Relaxed structures: Ti4NbC4

In Ti4NbC4, one C atom in 16 was replaced by B, N or Si. All runs used one cell of 36 atoms, in which the atoms and the lattice relaxed.

Ti4NbC4 (I4/m), relaxed in PBEsol:
{"group": "I4/m", "cell": {"a": 6.873, "c": 4.273}, "sites": [["C", "8h", 0.0995, 0.6999, 0], ["Nb", "2a", 0, 0, 0], ["Ti", "8h", 0.1103, 0.6859, 0.5]]}

B substituting for C in Ti4NbC4 (I4/m), 1 in 16, relaxed in r2SCAN:
36
Lattice="0.0088 6.9378 -4.3147 0.0088 6.9378 4.3147 6.9504 0.0088 -4.3147" pbc="T T T"
Ti 6.182 4.766 -6.466
Ti 4.772 7.715 -6.507
Ti 5.666 2.713 -4.315
C 6.263 4.863 -4.315
Ti 4.235 5.602 -4.315
C 2.083 6.242 -4.315
B 4.879 7.645 -4.315
Ti 2.671 8.224 -4.315
Ti 5.708 9.691 -4.315
C 6.288 11.808 -4.315
Nb 6.966 13.88 -4.315
C 2.783 1.396 -2.162
C 5.564 2.792 -2.161
C 1.403 4.159 -2.154
Ti 6.182 4.766 -2.164
Ti 2.203 6.166 -2.16
C 2.792 8.334 -2.153
Ti 0.783 9.13 -2.153
C 5.572 9.73 -2.153
Nb 3.493 10.402 -2.227
C 1.412 11.097 -2.161
C 4.177 12.481 -2.165
Nb 3.484 3.464 -2.088
C 4.168 5.543 -2.15
Ti 4.772 7.715 -2.123
C 0.683 2.079 0
Ti 1.283 4.239 0
Ti 4.258 5.66 0
C 2.092 6.256 0
Nb 0.021 6.933 0
C 4.871 7.639 0
Ti 2.71 8.225 0
C 0.716 9.024 0
Ti 1.31 11.18 0
Ti 2.203 6.166 2.16
Ti 0.783 9.13 2.153

B substituting for C in Ti4NbC4 (I4/m), 1 in 16, relaxed in PBEsol:
36
Lattice="0.0083 6.8799 -4.2846 0.0083 6.8799 4.2846 6.8919 0.0083 -4.2846" pbc="T T T"
Ti 4.74 7.645 -6.464
Ti 6.136 4.734 -6.421
Ti 5.611 2.694 -4.285
C 6.208 4.819 -4.285
Ti 4.192 5.545 -4.285
C 2.071 6.19 -4.285
B 4.831 7.584 -4.285
Ti 2.651 8.168 -4.285
Ti 5.651 9.618 -4.285
C 6.229 11.704 -4.285
Nb 6.906 13.765 -4.285
Nb 3.462 10.316 -2.184
C 2.757 1.379 -2.146
C 5.521 2.763 -2.145
Nb 3.454 3.436 -2.101
C 1.386 4.127 -2.139
Ti 6.136 4.734 -2.148
C 4.137 5.503 -2.136
Ti 2.176 6.121 -2.145
Ti 4.74 7.645 -2.105
C 2.765 8.259 -2.139
Ti 0.77 9.046 -2.138
C 5.529 9.643 -2.139
C 1.394 11.007 -2.145
C 4.145 12.383 -2.148
C 0.681 2.066 0
Ti 1.281 4.197 0
Ti 4.215 5.603 0
C 2.08 6.199 0
Nb 0.028 6.872 0
C 4.825 7.576 0
Ti 2.694 8.163 0
C 0.708 8.952 0
Ti 1.304 11.081 0
Ti 2.176 6.121 2.145
Ti 0.77 9.046 2.138

N substituting for C in Ti4NbC4 (I4/m), 1 in 16, relaxed in r2SCAN:
36
Lattice="-0.0028 6.9237 -4.2938 -0.0028 6.9237 4.2938 6.9239 -0.0028 -4.2938" pbc="T T T"
Ti 6.153 4.737 -6.443
Ti 4.738 7.691 -6.435
Ti 5.645 2.687 -4.294
C 6.237 4.852 -4.294
Ti 4.24 5.666 -4.294
C 2.075 6.244 -4.294
N 4.835 7.608 -4.294
Ti 2.686 8.205 -4.294
Ti 5.637 9.605 -4.294
C 6.225 11.763 -4.294
Nb 3.459 3.465 -2.19
C 4.148 5.544 -2.154
Ti 4.738 7.691 -2.153
C 2.778 8.308 -2.152
C 5.531 9.692 -2.153
C 2.781 1.384 -2.141
C 5.534 2.769 -2.141
C 1.385 4.145 -2.148
Ti 6.153 4.737 -2.144
Ti 2.177 6.154 -2.146
Ti 0.764 9.104 -2.149
Nb 3.456 10.388 -2.104
C 1.383 11.069 -2.146
C 4.146 12.467 -2.14
C 0.69 2.073 0
Ti 1.28 4.229 0
Ti 4.223 5.642 0
C 2.072 6.235 0
Nb 0.009 6.919 0
C 4.848 7.605 0
Ti 2.691 8.202 0
C 0.674 8.993 0
Ti 1.273 11.153 0
Nb -0.005 13.843 0
Ti 2.177 6.154 2.146
Ti 0.764 9.104 2.149

N substituting for C in Ti4NbC4 (I4/m), 1 in 16, relaxed in PBEsol:
36
Lattice="-0.0032 6.8655 -4.2659 -0.0032 6.8655 4.2659 6.8645 -0.0032 -4.2659" pbc="T T T"
Ti 6.105 4.704 -6.401
Ti 4.704 7.621 -6.392
Ti 5.588 2.67 -4.266
C 6.179 4.805 -4.266
Ti 4.198 5.612 -4.266
C 2.062 6.186 -4.266
N 4.792 7.544 -4.266
Ti 2.672 8.141 -4.266
Ti 5.58 9.525 -4.266
C 6.17 11.661 -4.266
Nb 3.429 3.436 -2.156
C 2.753 1.368 -2.128
C 5.491 2.743 -2.128
C 1.369 4.114 -2.133
Ti 6.105 4.704 -2.13
C 4.115 5.5 -2.138
Ti 2.151 6.108 -2.132
Ti 4.704 7.621 -2.14
C 2.75 8.234 -2.138
Ti 0.752 9.019 -2.135
C 5.487 9.609 -2.138
Nb 3.426 10.301 -2.11
C 1.365 10.979 -2.132
C 4.111 12.365 -2.128
C 0.686 2.059 0
Ti 1.275 4.189 0
Ti 4.182 5.588 0
C 2.057 6.181 0
Nb 0.005 6.862 0
C 4.801 7.545 0
Ti 2.672 8.141 0
C 0.673 8.922 0
Ti 1.269 11.053 0
Nb -0.006 13.727 0
Ti 2.151 6.108 2.132
Ti 0.752 9.019 2.135

Si substituting for C in Ti4NbC4 (I4/m), 1 in 16, relaxed in r2SCAN:
36
Lattice="0.0264 6.9659 -4.3525 0.0264 6.9659 4.3525 7.0215 0.0265 -4.3525" pbc="T T T"
Ti 4.819 7.77 -6.682
Ti 6.258 4.808 -6.511
Ti 5.732 2.761 -4.352
C 6.336 4.888 -4.352
Ti 4.255 5.503 -4.352
C 2.103 6.253 -4.352
Si 4.906 7.735 -4.352
Ti 2.587 8.265 -4.352
Ti 5.878 9.86 -4.352
C 6.411 11.893 -4.352
Nb 3.558 10.443 -2.336
C 2.805 1.409 -2.19
C 5.634 2.829 -2.189
C 1.442 4.174 -2.167
Ti 6.258 4.808 -2.193
C 4.221 5.562 -2.162
Ti 2.254 6.181 -2.178
C 2.832 8.375 -2.162
Ti 0.815 9.181 -2.166
C 5.661 9.795 -2.163
C 1.469 11.14 -2.185
C 4.247 12.528 -2.19
Nb 3.531 3.477 -2.017
Ti 4.819 7.77 -2.023
C 0.66 2.09 0
Ti 1.301 4.245 0
Ti 4.32 5.684 0
C 2.16 6.276 0
Nb 0.156 6.923 0
Nb 7.025 6.98 0
C 4.919 7.697 0
Ti 2.75 8.271 0
C 0.773 9.08 0
Ti 1.373 11.233 0
Ti 2.254 6.181 2.178
Ti 0.815 9.181 2.166

Si substituting for C in Ti4NbC4 (I4/m), 1 in 16, relaxed in PBEsol:
36
Lattice="0.0261 6.9042 -4.3212 0.0261 6.9042 4.3212 6.9616 0.0261 -4.3212" pbc="T T T"
Ti 4.788 7.693 -6.636
Ti 6.211 4.773 -6.466
Ti 5.67 2.743 -4.321
C 6.279 4.846 -4.321
Ti 4.21 5.442 -4.321
C 2.091 6.197 -4.321
Si 4.855 7.668 -4.321
Ti 2.562 8.204 -4.321
Ti 5.821 9.779 -4.321
C 6.353 11.785 -4.321
Nb 3.527 10.349 -2.314
C 2.779 1.391 -2.172
C 5.59 2.798 -2.171
C 1.425 4.141 -2.153
Ti 6.211 4.773 -2.177
Ti 2.228 6.132 -2.164
Ti 0.799 9.091 -2.15
C 5.616 9.702 -2.15
C 1.451 11.045 -2.169
C 4.217 12.424 -2.172
C 4.191 5.519 -2.149
C 2.805 8.295 -2.149
Nb 3.501 3.445 -2.007
Ti 4.788 7.693 -2.007
C 0.651 2.079 0
Ti 1.295 4.203 0
Ti 4.28 5.628 0
C 2.152 6.215 0
Nb 0.162 6.861 0
Nb 6.967 6.922 0
C 4.873 7.631 0
Ti 2.736 8.206 0
C 0.766 8.999 0
Ti 1.368 11.125 0
Ti 2.228 6.132 2.164
Ti 0.799 9.091 2.15
